Relaxed structures: IrPt2PdSi4

One point defect at a time was put into strained IrPt2PdSi4: Si vacancy (site 3 of 4); Pd vacancy. The perfect cell has 32 atoms. Its lattice was held, and the atoms relaxed.

IrPt2PdSi4 (Pm), under +2% of biaxial strain in the (001) plane (on the ordered crystal's own axes), relaxed in PBE (VASP):
{"group": "Pm", "cell": {"a": 5.67, "b": 3.651, "c": 5.938, "beta": 90.48}, "sites": [["Ir", "1b", 0.0019, 0.5, 0.194], ["Pd", "1b", 0.5014, 0.5, 0.3078], ["Pt", "1a", 0.4923, 0, 0.6963], ["Pt", "1a", 0.9955, 0, 0.8041], ["Si", "1a", 0.1692, 0, 0.4113], ["Si", "1a", 0.695, 0, 0.0907], ["Si", "1b", 0.3159, 0.5, 0.9189], ["Si", "1b", 0.8288, 0.5, 0.5769]]}

A neutral Si vacancy (site 3 of 4) in IrPt2PdSi4 (Pm), under +2% of biaxial strain in the (001) plane (on the ordered crystal's own axes), 32-atom cell, relaxed in PBE (VASP):
31
Lattice="-5.6245 0 -5.9345 5.7163 0 -5.9418 5.6704 -7.3023 -0.0037" pbc="T T T"
Pd 2.909 -1.904 -10.058
Pd 2.896 -5.447 -10.037
Si 1.034 -3.6 -9.476
Si 4.853 -5.578 -8.531
Si -0.817 -1.724 -8.527
Si 4.766 -1.842 -8.447
Pt 2.842 -3.625 -7.684
Pt -2.792 0 -7.719
Pt 2.882 0 -7.597
Pt 5.691 -3.715 -7.168
Pt 0.021 -3.587 -7.165
Pt 0 0 -7.08
Si 1.849 -5.492 -6.393
Si 7.463 -5.509 -6.437
Si 1.793 -1.793 -6.433
Si -1.613 -3.685 -5.382
Si 4.057 -3.618 -5.386
Si -1.738 0 -5.358
Si 4.005 0 -5.383
Ir 5.637 -1.799 -4.852
Ir -0.034 -5.503 -4.848
Ir 5.703 -5.488 -4.771
Ir 0.033 -1.815 -4.767
Pd 2.863 -5.398 -4.12
Pd 2.85 -1.855 -4.099
Si 0.988 -3.702 -3.538
Si 1.005 0 -3.471
Si 4.72 -5.461 -2.509
Pt 2.796 -3.677 -1.746
Pt 0.012 0 -1.191
Si 1.804 -1.811 -0.455

A neutral Pd vacancy in IrPt2PdSi4 (Pm), under +2% of biaxial strain in the (001) plane (on the ordered crystal's own axes), 32-atom cell, relaxed in PBE (VASP):
31
Lattice="-5.6245 0 -5.9345 5.7163 0 -5.9418 5.6704 -7.3023 -0.0037" pbc="T T T"
Pd 2.916 -5.477 -10.073
Pd 2.943 -1.707 -10.088
Si 6.743 -7.272 -9.471
Si 1.024 -3.643 -9.407
Si 4.758 -5.477 -8.457
Si -0.903 -1.814 -8.443
Si 4.767 -1.837 -8.447
Pt 8.534 -7.249 -7.779
Pt 2.842 -3.637 -7.764
Pt -2.829 -0.014 -7.76
Pt 0.002 -3.671 -7.107
Pt 5.719 -3.648 -7.091
Pt 0.049 -0.003 -7.088
Si 7.523 -5.477 -6.421
Si 1.821 -1.825 -6.448
Si 1.933 -5.477 -6.258
Si 3.982 -7.152 -5.377
Si 3.982 -3.802 -5.377
Si -1.703 -3.616 -5.39
Si 3.967 -0.035 -5.394
Ir 0.051 -5.477 -4.771
Ir 5.701 -5.477 -4.766
Ir 0.061 -1.835 -4.766
Ir 5.732 -1.816 -4.77
Pd 2.897 -1.944 -4.15
Si 1.027 -3.682 -3.529
Si 0.978 -0.008 -3.469
Si 4.583 -5.477 -2.584
Pt 2.818 -3.704 -1.838
Pt 5.626 -7.283 -1.172
Si 1.775 -1.826 -0.51
